Relaxed structures: In2GaSeS3

A uniaxial stress strained In2GaSeS3 along [11-20]. Positive strain is tensile. Indices refer to the conventional cell of the ordered crystal (P3m1). The atoms and the rest of the lattice relaxed, so that the only stress is the imposed one.

In2GaSeS3 (P3m1), +1.5% uniaxial strain along [11-20], relaxed in r2SCAN+D3(BJ) (VASP):
{"group": "Cm", "cell": {"a": 6.765, "b": 4.006, "c": 12.751, "beta": 91.02}, "sites": [["Ga", "2a", 0.3298, 0, 0.6972], ["In", "2a", 0.1808, 0.5, 0.9897], ["In", "2a", 0.4818, 0.5, 0.2961], ["S", "2a", 0.0217, 0, 0.1056], ["S", "2a", 0.3378, 0, 0.8775], ["S", "2a", 0.4916, 0.5, 0.6389], ["Se", "2a", 0.3232, 0, 0.395]]}

In2GaSeS3 (P3m1), +1.5% uniaxial strain along [11-20], relaxed in rev-vdW-DF2 (VASP):
{"group": "Cm", "cell": {"a": 6.826, "b": 4.04, "c": 12.798, "beta": 90.9}, "sites": [["Ga", "2a", 0.3281, 0, 0.6959], ["In", "2a", 0.1788, 0.5, 0.9899], ["In", "2a", 0.4865, 0.5, 0.2978], ["S", "2a", 0.0198, 0, 0.1055], ["S", "2a", 0.3358, 0, 0.8774], ["S", "2a", 0.4905, 0.5, 0.6357], ["Se", "2a", 0.3272, 0, 0.3979]]}

In2GaSeS3 (P3m1), +3% uniaxial strain along [11-20], relaxed in r2SCAN+D3(BJ) (VASP):
{"group": "Cm", "cell": {"a": 6.711, "b": 4.065, "c": 12.692, "beta": 90.98}, "sites": [["Ga", "2a", 0.3295, 0, 0.6962], ["In", "2a", 0.1787, 0.5, 0.9894], ["In", "2a", 0.4851, 0.5, 0.2968], ["S", "2a", 0.0227, 0, 0.1051], ["S", "2a", 0.3333, 0, 0.8781], ["S", "2a", 0.4874, 0.5, 0.6395], ["Se", "2a", 0.3298, 0, 0.395]]}

In2GaSeS3 (P3m1), +3% uniaxial strain along [11-20], relaxed in rev-vdW-DF2 (VASP):
{"group": "Cm", "cell": {"a": 6.777, "b": 4.1, "c": 12.742, "beta": 90.89}, "sites": [["Ga", "2a", 0.3273, 0, 0.6951], ["In", "2a", 0.1775, 0.5, 0.9897], ["In", "2a", 0.4888, 0.5, 0.2983], ["S", "2a", 0.022, 0, 0.1051], ["S", "2a", 0.3316, 0, 0.8779], ["S", "2a", 0.4864, 0.5, 0.6361], ["Se", "2a", 0.3329, 0, 0.3979]]}

In2GaSeS3 (P3m1), +4.5% uniaxial strain along [11-20], relaxed in r2SCAN+D3(BJ) (VASP) (doubtful):
{"group": "Cm", "cell": {"a": 6.637, "b": 4.124, "c": 12.635, "beta": 91.2}, "sites": [["Ga", "2a", 0.33, 0, 0.6952], ["In", "2a", 0.1798, 0.5, 0.9891], ["In", "2a", 0.483, 0.5, 0.297], ["S", "2a", 0.0282, 0, 0.1046], ["S", "2a", 0.3303, 0, 0.8789], ["S", "2a", 0.4825, 0.5, 0.6402], ["Se", "2a", 0.3329, 0, 0.395]]}

In2GaSeS3 (P3m1), +4.5% uniaxial strain along [11-20], relaxed in rev-vdW-DF2 (VASP):
{"group": "Cm", "cell": {"a": 6.719, "b": 4.16, "c": 12.677, "beta": 91.13}, "sites": [["Ga", "2a", 0.3252, 0, 0.694], ["In", "2a", 0.1779, 0.5, 0.9894], ["In", "2a", 0.4902, 0.5, 0.2988], ["S", "2a", 0.0267, 0, 0.1047], ["S", "2a", 0.3279, 0, 0.8785], ["S", "2a", 0.48, 0.5, 0.6365], ["Se", "2a", 0.3389, 0, 0.398]]}

In2GaSeS3 (P3m1), +4.5% uniaxial strain along [11-20], other dimensions held, relaxed in r2SCAN+D3(BJ) (VASP):
{"group": "Cm", "cell": {"a": 6.836, "b": 4.124, "c": 12.793, "beta": 90.0}, "sites": [["Ga", "2a", 0.3317, 0, 0.3009], ["In", "2a", 0.1701, 0.5, 0.011], ["In", "2a", 0.4962, 0.5, 0.7056], ["S", "2a", 0.0106, 0, 0.8971], ["S", "2a", 0.3292, 0, 0.1193], ["S", "2a", 0.4925, 0.5, 0.3545], ["Se", "2a", 0.3363, 0, 0.6116]]}

In2GaSeS3 (P3m1), +4.5% uniaxial strain along [11-20], other dimensions held, relaxed in rev-vdW-DF2 (VASP):
{"group": "Cm", "cell": {"a": 6.894, "b": 4.16, "c": 12.842, "beta": 90.0}, "sites": [["Ga", "2a", 0.331, 0, 0.3018], ["In", "2a", 0.1703, 0.5, 0.0106], ["In", "2a", 0.4962, 0.5, 0.7044], ["S", "2a", 0.012, 0, 0.897], ["S", "2a", 0.3283, 0, 0.1195], ["S", "2a", 0.4926, 0.5, 0.3579], ["Se", "2a", 0.3363, 0, 0.6088]]}
